Tetragonal Sn2Hg2ZnS5 from first principles

Sn2Hg2ZnS5 was derived from Cd2Hg2ZnS5 (I-4m2; itself made from CdS by substitution) by replacing Cd by Sn.

We optimised the atoms and lattice with plane-wave r2SCAN in our DFT code, keeping the symmetry. We then ran the hybrid HSE06 (VASP) on the result. For comparison we relaxed it with PBEsol (our DFT code).

Computing times, on virtual CPUs of a shared Intel Xeon server
Method | k-points | One run
r2SCAN (our DFT code) | 6×6×6 | 4.6 min on 1 CPU
PBEsol (our DFT code) | 6×6×6 | 2.4 min on 1 CPU
SCAN+rVV10 (VASP) | 6×6×6 | not given
PBE0 (VASP) | 4×4×4 | not given
HSE06 (VASP) | 4×4×4 | not given
One run is the wall time to compute the 10-atom cell from scratch, at fixed geometry with those k-points, plus any analysis of its bands, orbitals and charges, which differs between methods.

A machine-learned potential finds that this structure, once disturbed, distorts and gains at least 64 meV per atom. Spin-orbit coupling is left out of the properties listed below, though the crystal holds Hg. The formation energy's elemental references include the S8 molecule.

data_Sn2Hg2ZnS5
_symmetry_space_group_name_H-M 'I-4m2'
_symmetry_Int_Tables_number 119
_cell_length_a 4.07
_cell_length_b 4.07
_cell_length_c 32.436
_cell_angle_alpha 90
_cell_angle_beta 90
_cell_angle_gamma 90
loop_
_atom_site_label
_atom_site_fract_x
_atom_site_fract_y
_atom_site_fract_z
S1 0 0.5 0.25
S2 0.5 0 0.134
S3 0 0.5 0.0374
Zn1 0 0 0.5
Sn1 0 0 0.3087
Hg1 0 0 0.0854

Property | r2SCAN | HSE06 | PBEsol
Band gap (eV) | 0.32 | 0.63 | 0.12
Formation energy (eV/atom) | −0.318 | n/a | −0.284
Volume per atom (Å³) | 26.87 | n/a | 26.17
Harmonic-mean electron mass (m_e) | 1.260 | n/a | n/a
Harmonic-mean hole mass (m_e) | 0.72 | n/a | n/a
Highest TO phonon at Γ (cm⁻¹) | 282 | n/a | 282

In r2SCAN the gap is indirect; the valence edge is mainly S p and Sn s; the conduction edge is mainly Sn p. PBE0 typically makes a semiconductor's gap 0.5 eV too wide. The hybrid PBE0 in the program VASP disagrees on the band gap, giving 1.28 eV.

At 0 K, r2SCAN finds it unstable, with imaginary vibration at the zone centre (down to 86i cm⁻¹).